Hexagonal Nb3Ni2 from first principles

Nb3Ni2 was built from Mo3Pt2 (P63/mmc; itself made from Pt2Si3 by substitution) by replacing Mo by Nb, then replacing Pt by Ni.

We optimised the atoms and lattice with plane-wave r2SCAN in our DFT code, keeping the symmetry. We then ran revTPSS (VASP) on the result. For comparison we relaxed it with the hybrid HSE06 (our DFT code) and PBEsol (our DFT code).

Computing times, on virtual CPUs of a shared AMD EPYC server
Method | k-points | One run
r2SCAN (our DFT code) | 9×9×2 | 42 s on 1 CPU
PBEsol (our DFT code) | 9×9×2 | 22 s on 1 CPU
revTPSS (VASP) | 9×9×2 | not given
MS0 (VASP) | 9×9×2 | not given
HSE06 (our DFT code) | 9×9×2 | 36 s on 6 CPUs
HISS (our DFT code) | 9×9×2 | 35 s on 6 CPUs
One run is the wall time to compute the 10-atom cell from scratch, at fixed geometry with those k-points, plus any analysis of its bands, orbitals and charges, which differs between methods.

r2SCAN: This metal's shear constants change too much with the k-mesh or smearing to give. The properties listed below are for a state with no moment on Ni. HSE06 tends to make a metal's bands too wide and its moments too large, so a GGA is often nearer to measurement. The density of states is a broadened average over interpolated bands, and can be 20% or more from the value at the Fermi level itself.

Property | r2SCAN | HSE06 | PBEsol | revTPSS
Formation energy (eV/atom) | 0.276 | 0.348 | 0.285 | n/a
Volume per atom (Å³) | 16.45 | 16.23 | 16.13 | n/a
Bulk modulus (GPa) | 174 | 180 | 180 | n/a
Density of states at E_F (states/eV per atom) | 1.08 | 0.77 | 1.22 | 1.22
Shear modulus (GPa) | n/a | 42 | n/a | n/a
Debye temperature from elasticity (K) | n/a | 302 | n/a | n/a
Highest phonon at Γ (cm⁻¹) | n/a | 277 | 263 | n/a

It has no band gap in r2SCAN, and the states at the Fermi level are mainly Nb d and Ni d. It has none in HSE06 or HISS either. The machine-learned potential MACE-MPA-0 has no result, as it relaxes the parent to another structure.

At 0 K, PBEsol finds no imaginary vibration at the zone centre. In r2SCAN it is unstable against its elements.

data_Nb3Ni2
_symmetry_space_group_name_H-M 'P63/mmc'
_symmetry_Int_Tables_number 194
_cell_length_a 3.801
_cell_length_b 3.801
_cell_length_c 13.152
_cell_angle_alpha 90
_cell_angle_beta 90
_cell_angle_gamma 120
loop_
_atom_site_label
_atom_site_fract_x
_atom_site_fract_y
_atom_site_fract_z
Nb1 0.6667 0.3333 0.0659
Nb2 0 0 0.25
Ni1 0.3333 0.6667 0.1565